Relaxed structures: Y2PdNiBi2

One point defect at a time was put into Y2PdNiBi2: Ni-on-Pd antisite; Bi vacancy (4-fold site). The perfect cell has 24 atoms. Its lattice was held, and the atoms relaxed.

Y2PdNiBi2 (R3m), relaxed in PBEsol (GPAW):
{"group": "R3m", "cell": {"a": 4.603, "c": 22.547}, "sites": [["Bi", "3a", 0, 0, 0.0031], ["Bi", "3a", 0, 0, 0.4973], ["Ni", "3a", 0, 0, 0.1254], ["Pd", "3a", 0, 0, 0.6244], ["Y", "3a", 0, 0, 0.248], ["Y", "3a", 0, 0, 0.7517]]}

A neutral Ni-on-Pd antisite in Y2PdNiBi2 (R3m), 24-atom cell, relaxed in PBEsol (GPAW):
{"group": "R3m", "cell": {"a": 9.206, "c": 22.547}, "sites": [["Bi", "3a", 0, 0, 0.5004], ["Bi", "3a", 0, 0, 0.9971], ["Bi", "9b", 0.0068, 0.5034, 0.998], ["Bi", "9b", 0.1671, 0.3343, 0.8359], ["Ni", "3a", 0, 0, 0.3753], ["Ni", "3a", 0, 0, 0.8747], ["Ni", "9b", 0.167, 0.3339, 0.2081], ["Pd", "9b", 0.0007, 0.5004, 0.3754], ["Y", "3a", 0, 0, 0.2496], ["Y", "3a", 0, 0, 0.7521], ["Y", "9b", 0.0005, 0.5002, 0.2484], ["Y", "9b", 0.1691, 0.3381, 0.0845]]}

A neutral Bi vacancy (4-fold site) in Y2PdNiBi2 (R3m), 24-atom cell, relaxed in PBEsol (GPAW):
{"group": "R3m", "cell": {"a": 9.206, "c": 22.547}, "sites": [["Bi", "3a", 0, 0, 0.5042], ["Bi", "9b", 0.0029, 0.5014, 0.9962], ["Bi", "9b", 0.168, 0.3359, 0.8364], ["Ni", "3a", 0, 0, 0.8676], ["Ni", "9b", 0.1669, 0.3337, 0.2083], ["Pd", "3a", 0, 0, 0.3765], ["Pd", "9b", 0.0053, 0.5027, 0.3763], ["Y", "3a", 0, 0, 0.2485], ["Y", "3a", 0, 0, 0.7505], ["Y", "9b", 0.0016, 0.5008, 0.752], ["Y", "9b", 0.1703, 0.3406, 0.5828]]}
